Computed properties of GeBi2Sb2Te7 (P3m1)

The starting structure is that of GeSb4Te7 (P-3m1), with 1/2 of the Sb replaced by Bi in one ordered arrangement.

How was it computed?
We optimised the atoms and lattice with plane-wave rVV10 in our DFT code, keeping the symmetry. We then ran the hybrid HSE06@PBE (GPAW) on the result. For comparison we relaxed it with LDA (VASP).

Computing times, on virtual CPUs of a shared Intel Xeon (Granite Rapids) server
Method | k-points | One run
rVV10 (our DFT code) | 6×6×1 | not given
LDA (VASP) | 6×6×1 | not given
MS2 (GPAW) | 6×6×1 | 19 min on 6 CPUs
HSE06@PBE (GPAW) | 4×4×1 | 3 min on 4 CPUs
One run is the wall time to compute the 12-atom cell from scratch, at fixed geometry with those k-points, plus any analysis of its bands, orbitals and charges, which differs between methods.

The HSE06@PBE k-mesh misses a band edge, which was reached by a step of 0.27 eV along the rVV10 bands. Spin-orbit coupling is left out of the properties listed below, though the crystal holds Bi and Te. The geometry comes from the rVV10 functional, which tends to make lattice constants too large, by up to about 3%.

What does the calculation predict?
Method | Band gap (eV) | Formation energy (eV/atom) | Volume per atom (Å³) | Highest TO phonon at Γ (cm⁻¹)
rVV10 | 0.26 | −0.163 | 33.94 | 154
HSE06@PBE | 0.48 | n/a | n/a | n/a
LDA | 0.11 | n/a | 30.71 | n/a

The rVV10 gap is so narrow that the bands may be crossed or inverted.

What is known of its stability?
At 0 K, rVV10 finds a vibration that is very soft or unstable.

Where are the atoms?
data_GeBi2Sb2Te7
_symmetry_space_group_name_H-M 'P3m1'
_symmetry_Int_Tables_number 156
_cell_length_a 4.418
_cell_length_b 4.418
_cell_length_c 24.096
_cell_angle_alpha 90
_cell_angle_beta 90
_cell_angle_gamma 120
loop_
_atom_site_label
_atom_site_fract_x
_atom_site_fract_y
_atom_site_fract_z
Ge1 0 0 0.5035
Sb1 0.3333 0.6667 0.6579
Sb2 0.3333 0.6667 0.9123
Te1 0.3333 0.6667 0.1563
Te2 0.6667 0.3333 0.8415
Te3 0 0 0.2711
Te4 0.6667 0.3333 0.574
Te5 0.3333 0.6667 0.4328
Te6 0 0 0.9951
Te7 0 0 0.7285
Bi1 0.6667 0.3333 0.0823
Bi2 0.6667 0.3333 0.3447